Monoclinic ScTiCu2Si2 from first principles

ScTiCu2Si2 was built from ZrCuSi (Pnma) by making a 1 + 1 superlattice of Zr and Sc (100) planes, then replacing Zr by Ti.

The geometry is from r2SCAN (VASP, 500 eV cutoff) under symmetry constraints. Single-point runs followed with SG4 (VASP). Values from PBEsol (VASP) and the machine-learned potential PET-OMAD-S follow a separate relaxation.

Computing times, on virtual CPUs of a shared Intel Xeon server
Method | k-points | One run
r2SCAN (VASP) | 8×5×4 | not given
r2SCAN (GPAW) | 8×5×4 | 8.8 min on 8 CPUs
PBEsol (VASP) | 8×5×4 | not given
SG4 (VASP) | 8×5×4 | not given
PET-OMAD-S | n/a | under 1 s on 1 CPU
One run is the wall time to compute the 12-atom cell from scratch, at fixed geometry with those k-points, plus any analysis of its bands, orbitals and charges, which differs between methods.

SG4 is a GGA for solids, built on the semiclassical atom's expansion to fourth order. The density of states is a broadened average over interpolated bands, and can be 20% or more from the value at the Fermi level itself.

The crystal is monoclinic (P21/m). Its primitive cell in fractional coordinates:
a, b, c = 3.847, 6.37, 7.144 Å; α, β, γ = 88.8°, 90°, 90°
Si 0.75 0.2231 0.6156
Si 0.25 0.7769 0.3844
Si 0.25 0.2607 0.1045
Si 0.75 0.7393 0.8955
Cu 0.75 0.334 0.9303
Cu 0.25 0.666 0.0697
Cu 0.25 0.1488 0.4338
Cu 0.75 0.8512 0.5662
Sc 0.75 0.4849 0.3034
Sc 0.25 0.5151 0.6966
Ti 0.25 0.0136 0.8138
Ti 0.75 0.9864 0.1862

Property | Method and value
Formation energy (eV/atom) | r2SCAN gives −0.611, PBEsol gives −0.641, PET-OMAD-S gives −0.651
Volume per atom (Å³) | r2SCAN gives 14.59, PBEsol gives 14.31, PET-OMAD-S gives 14.29
Bulk modulus (GPa) | PET-OMAD-S gives 126
Density of states within 0.4 eV of E_F (states/eV per atom) | r2SCAN gives 0.49, PBEsol gives 0.53, SG4 gives 0.53

It has no band gap in r2SCAN, and the states at the Fermi level are mainly Ti d and Sc d.

At 0 K, PET-OMAD-S finds no imaginary vibration in a supercell of 48 atoms.